Relaxed structures: In2NAs

Biaxial strain was applied to In2NAs in the (10-10) plane. Positive strain is tensile. Indices refer to the conventional cell of the ordered crystal (P3m1). The atoms and the rest of the lattice relaxed, so that the only stress is the imposed one.

In2NAs (P3m1), relaxed in LDA (CP2K):
{"group": "P3m1", "cell": {"a": 3.839, "c": 6.54}, "sites": [["As", "1b", "1/3", "2/3", 0.866], ["In", "1a", 0, 0, 0.051], ["In", "1b", "1/3", "2/3", 0.4629], ["N", "1a", 0, 0, 0.3801]]}

In2NAs (P3m1), -3% biaxial strain in the (10-10) plane, relaxed in r2SCAN (our DFT code):
{"group": "Cm", "cell": {"a": 6.954, "b": 3.772, "c": 6.366, "beta": 90.85}, "sites": [["As", "2a", 0.4868, 0.5, 0.8685], ["In", "2a", 0.006, 0, 0.4615], ["In", "2a", 0.1671, 0.5, 0.0466], ["N", "2a", 0.1734, 0.5, 0.3835]]}

In2NAs (P3m1), -3% biaxial strain in the (10-10) plane, relaxed in PBEsol (our DFT code):
{"group": "Cm", "cell": {"a": 6.921, "b": 3.746, "c": 6.377, "beta": 90.99}, "sites": [["As", "2a", 0.485, 0.5, 0.8666], ["In", "2a", 0.0067, 0, 0.4601], ["In", "2a", 0.1666, 0.5, 0.0489], ["N", "2a", 0.175, 0.5, 0.3844]]}

In2NAs (P3m1), -3% biaxial strain in the (10-10) plane, relaxed in LDA (CP2K):
{"group": "Cm", "cell": {"a": 6.879, "b": 3.723, "c": 6.344, "beta": 90.91}, "sites": [["As", "2a", 0.4856, 0.5, 0.8668], ["In", "2a", 0.006, 0, 0.4606], ["In", "2a", 0.1669, 0.5, 0.0483], ["N", "2a", 0.1749, 0.5, 0.3843]]}

In2NAs (P3m1), -1.5% biaxial strain in the (10-10) plane, relaxed in r2SCAN (our DFT code):
{"group": "Cm", "cell": {"a": 6.842, "b": 3.83, "c": 6.464, "beta": 90.37}, "sites": [["As", "2a", 0.4936, 0.5, 0.8681], ["In", "2a", 0.0026, 0, 0.4627], ["In", "2a", 0.1672, 0.5, 0.0479], ["N", "2a", 0.1699, 0.5, 0.3813]]}

In2NAs (P3m1), -1.5% biaxial strain in the (10-10) plane, relaxed in LDA (CP2K):
{"group": "Cm", "cell": {"a": 6.758, "b": 3.781, "c": 6.442, "beta": 90.4}, "sites": [["As", "2a", 0.4933, 0.5, 0.8664], ["In", "2a", 0.0024, 0, 0.4618], ["In", "2a", 0.1672, 0.5, 0.0497], ["N", "2a", 0.1704, 0.5, 0.3821]]}

In2NAs (P3m1), +1.5% biaxial strain in the (10-10) plane, relaxed in r2SCAN (our DFT code):
{"group": "Cm", "cell": {"a": 6.643, "b": 3.947, "c": 6.661, "beta": 90.21}, "sites": [["As", "2a", 0.4948, 0.5, 0.8675], ["In", "2a", 0.0016, 0, 0.4645], ["In", "2a", 0.3344, 0, 0.0504], ["N", "2a", 0.3359, 0, 0.3776]]}

In2NAs (P3m1), +1.5% biaxial strain in the (10-10) plane, relaxed in PBEsol (our DFT code):
{"group": "Cm", "cell": {"a": 6.589, "b": 3.919, "c": 6.673, "beta": 90.3}, "sites": [["As", "2a", 0.4941, 0.5, 0.8656], ["In", "2a", 0.0018, 0, 0.4629], ["In", "2a", 0.3343, 0, 0.0531], ["N", "2a", 0.3365, 0, 0.3784]]}

In2NAs (P3m1), +1.5% biaxial strain in the (10-10) plane, relaxed in LDA (CP2K):
{"group": "Cm", "cell": {"a": 6.549, "b": 3.896, "c": 6.639, "beta": 90.26}, "sites": [["As", "2a", 0.4944, 0.5, 0.8658], ["In", "2a", 0.0013, 0, 0.4634], ["In", "2a", 0.3346, 0, 0.0524], ["N", "2a", 0.3363, 0, 0.3784]]}

In2NAs (P3m1), +3% biaxial strain in the (10-10) plane, relaxed in r2SCAN (our DFT code):
{"group": "Cm", "cell": {"a": 6.556, "b": 4.005, "c": 6.76, "beta": 90.32}, "sites": [["As", "2a", 0.4902, 0.5, 0.8676], ["In", "2a", 0.0026, 0, 0.4649], ["In", "2a", 0.3359, 0, 0.0516], ["N", "2a", 0.338, 0, 0.376]]}

In2NAs (P3m1), +3% biaxial strain in the (10-10) plane, relaxed in PBEsol (our DFT code):
{"group": "Cm", "cell": {"a": 6.493, "b": 3.977, "c": 6.772, "beta": 90.42}, "sites": [["As", "2a", 0.489, 0.5, 0.8657], ["In", "2a", 0.0025, 0, 0.463], ["In", "2a", 0.3362, 0, 0.0545], ["N", "2a", 0.339, 0, 0.3769]]}

In2NAs (P3m1), +3% biaxial strain in the (10-10) plane, relaxed in LDA (CP2K):
{"group": "Cm", "cell": {"a": 6.454, "b": 3.954, "c": 6.737, "beta": 90.4}, "sites": [["As", "2a", 0.4893, 0.5, 0.8658], ["In", "2a", 0.0021, 0, 0.4635], ["In", "2a", 0.3363, 0, 0.0539], ["N", "2a", 0.339, 0, 0.3768]]}

In2NAs (P3m1), +3% biaxial strain in the (10-10) plane, other dimensions held, relaxed in r2SCAN (our DFT code):
{"group": "Cm", "cell": {"a": 6.735, "b": 4.005, "c": 6.76, "beta": 90.0}, "sites": [["As", "2a", 0.4956, 0.5, 0.8699], ["In", "2a", 0.0015, 0, 0.4643], ["In", "2a", 0.3346, 0, 0.0501], ["N", "2a", 0.335, 0, 0.3757]]}

In2NAs (P3m1), +3% biaxial strain in the (10-10) plane, other dimensions held, relaxed in PBEsol (our DFT code):
{"group": "Cm", "cell": {"a": 6.688, "b": 3.977, "c": 6.772, "beta": 90.0}, "sites": [["As", "2a", 0.4956, 0.5, 0.8682], ["In", "2a", 0.001, 0, 0.4623], ["In", "2a", 0.3348, 0, 0.0529], ["N", "2a", 0.3353, 0, 0.3766]]}

In2NAs (P3m1), +3% biaxial strain in the (10-10) plane, other dimensions held, relaxed in LDA (CP2K):
{"group": "Cm", "cell": {"a": 6.649, "b": 3.954, "c": 6.737, "beta": 90.0}, "sites": [["As", "2a", 0.4957, 0.5, 0.8683], ["In", "2a", 0.0008, 0, 0.4629], ["In", "2a", 0.3349, 0, 0.0522], ["N", "2a", 0.3352, 0, 0.3766]]}
